Orthorhombic Fe2PS5 from first principles

Fe2PS5 was derived from Fe2PO5 (C2/c) by replacing O by S.

Method
PBEsol: plane-wave DFT (Quantum ESPRESSO), gave the structure
PBEsol+U: plane-wave DFT (VASP; U = 4 eV on Fe d), at the PBEsol geometry

Computing times, on virtual CPUs of a shared AMD EPYC server
Method | k-points | One run
PBEsol (Quantum ESPRESSO) | 5×5×5 | 4.2 min on 16 CPUs
PBEsol+U (VASP) | 5×5×5 | not given
One run is the wall time to compute the 16-atom cell from scratch, at fixed geometry with those k-points, plus any analysis of its bands, orbitals and charges, which differs between methods.

A machine-learned potential finds that this structure, once disturbed, distorts and gains at least 58 meV per atom. The formation energy's elemental references include orthorhombic P and the S8 molecule. The density of states is a broadened average over interpolated bands, and can be 20% or more from the value at the Fermi level itself. Bulk Fe2PS5 was computed with one antiparallel order, which can lower its symmetry. At its relaxed geometry under PBEsol, the parallel order ends within 15 meV per magnetic atom, so the true order is left open.

Structure
The crystal is orthorhombic (Imma). Its primitive cell in extended XYZ format, in Å:
16
Lattice="0 6.1954 0 0 0 6.5931 6.6421 -3.0977 -3.2965" pbc="T T T"
S 1.657 1.549 3.297
S 4.985 1.549 0
S 3.952 2.945 3.297
S 5.691 -1.549 -1.261
S 5.691 -1.549 1.261
S 2.69 0.152 0
S 3.952 0.152 3.297
S 0.951 4.647 2.036
S 0.951 4.647 4.557
S 2.69 2.945 0
P 5.186 -1.549 3.297
P 1.456 4.647 0
Fe 3.321 1.549 -1.648
Fe 3.321 1.549 1.648
Fe 0 0 3.297
Fe 0 3.098 3.297

Properties
Method | Formation energy (eV/atom) | Spin moment per atom (μB) | Volume per atom (Å³) | Density of states within 0.4 eV of E_F (states/eV per atom)
PBEsol | −0.175 | 0.07 | 16.96 | 0.70
PBEsol+U | n/a | 0.03 | n/a | 0.37

It has no band gap in PBEsol, and the states at the Fermi level are mainly Fe d.